Monoclinic MgHgTe10 from first principles

This crystal was built from MgCdS10 (C2/m; itself made from CdCrO4 by substitution) by replacing Cd by Hg, then replacing S by Te.

VASP relaxed the cell in PBE+D3(BJ), with PBE PAW potentials (Mg, Te, Hg), a 520 eV cutoff, Gaussian smearing of 0.1 eV. That geometry also served for r2SCAN+D3(BJ) (VASP).

Computing times, on virtual CPUs of a shared server
Method | k-points | One run
PBE+D3(BJ) (VASP) | 6×6×4 | 3.3 min on 4 CPUs
r2SCAN+D3(BJ) (VASP) | 6×6×4 | 4.6 min on 6 CPUs
HSE06 (VASP) | 3×3×3 | 12 min on 12 CPUs
One run is the wall time to compute the 12-atom cell from scratch, at fixed geometry with those k-points, plus any analysis of its bands, orbitals and charges, which differs between methods.

An atom moved by 1.5 Å as the cell relaxed, so its bonds may not be those that it was built with. The cell's proportions changed by 24% as it relaxed. A machine-learned potential finds that this structure, once disturbed, distorts and gains at least 32 meV per atom. The density of states is a broadened average over interpolated bands, and can be 20% or more from the value at the Fermi level itself.

data_MgHgTe10
_symmetry_space_group_name_H-M 'C2/m'
_symmetry_Int_Tables_number 12
_cell_length_a 10.941
_cell_length_b 7.988
_cell_length_c 9.003
_cell_angle_alpha 90
_cell_angle_beta 105.88
_cell_angle_gamma 90
loop_
_atom_site_label
_atom_site_fract_x
_atom_site_fract_y
_atom_site_fract_z
Mg1 0 0 0.5
Te1 0.3865 0.2573 0.2534
Te2 0.6765 0 0.1121
Te3 0.165 0 0.285
Te4 0.5902 0 0.3769
Hg1 0 0 0

Formation energy (eV/atom): PBE+D3(BJ) gives −0.022
Volume per atom (Å³): PBE+D3(BJ) gives 31.53
Density of states within 0.4 eV of E_F (states/eV per atom): PBE+D3(BJ) gives 0.33, r2SCAN+D3(BJ) gives 0.29

It has no band gap in PBE+D3(BJ), and the states at the Fermi level are mainly Te p.